Relaxed structures: MgTi2O5

Shear strain was applied to MgTi2O5 between [010] and [001]. The strain is the decrease of the right angle between them, in hundredths of a radian. Only the atoms relaxed in the strained cells.

MgTi2O5 (Cmcm), +2.25% shear strain between [010] and [001], relaxed in PBEsol (VASP):
{"group": "C2/m", "cell": {"a": 9.716, "b": 3.728, "c": 9.992, "beta": 91.29}, "sites": [["Mg", "4i", 0.197, 0, 0.7513], ["O", "4i", 0.0453, 0, 0.8865], ["O", "4i", 0.0478, 0, 0.6129], ["O", "4i", 0.1858, 0.5, 0.4376], ["O", "4i", 0.187, 0.5, 0.0614], ["O", "4i", 0.2159, 0, 0.2509], ["Ti", "4i", 0.1328, 0, 0.4334], ["Ti", "4i", 0.1333, 0, 0.0664]]}

MgTi2O5 (Cmcm), +4.5% shear strain between [010] and [001], relaxed in PBEsol (VASP):
{"group": "C2/m", "cell": {"a": 9.718, "b": 3.728, "c": 9.994, "beta": 92.58}, "sites": [["Mg", "4i", 0.197, 0, 0.7525], ["O", "4i", 0.044, 0, 0.8862], ["O", "4i", 0.049, 0, 0.6126], ["O", "4i", 0.1852, 0.5, 0.4371], ["O", "4i", 0.1875, 0.5, 0.0608], ["O", "4i", 0.2162, 0, 0.2519], ["Ti", "4i", 0.1326, 0, 0.4333], ["Ti", "4i", 0.1336, 0, 0.0664]]}

MgTi2O5 (Cmcm), +6.75% shear strain between [010] and [001], relaxed in PBEsol (VASP):
{"group": "C2/m", "cell": {"a": 9.721, "b": 3.728, "c": 9.997, "beta": 93.87}, "sites": [["Mg", "4i", 0.1968, 0, 0.7538], ["O", "4i", 0.0425, 0, 0.886], ["O", "4i", 0.0501, 0, 0.6121], ["O", "4i", 0.1845, 0.5, 0.4366], ["O", "4i", 0.1879, 0.5, 0.0602], ["O", "4i", 0.2168, 0, 0.2527], ["Ti", "4i", 0.1324, 0, 0.4331], ["Ti", "4i", 0.1339, 0, 0.0664]]}
